Relaxed structures: Cd2ZnS3

In Cd2ZnS3, every Zn atom was replaced by Be or Mg. Each began in the structure of Cd2ZnS3, and the atoms and the lattice relaxed within its symmetry.

Cd2ZnS3 (P3m1), relaxed in LDA (GPAW):
{"group": "P3m1", "cell": {"a": 3.942, "c": 9.772}, "sites": [["Cd", "1b", "1/3", "2/3", 0.0112], ["Cd", "1c", "2/3", "1/3", 0.6614], ["S", "1a", 0, 0, 0.5658], ["S", "1b", "1/3", "2/3", 0.2651], ["S", "1c", "2/3", "1/3", 0.9142], ["Zn", "1a", 0, 0, 0.3323]]}
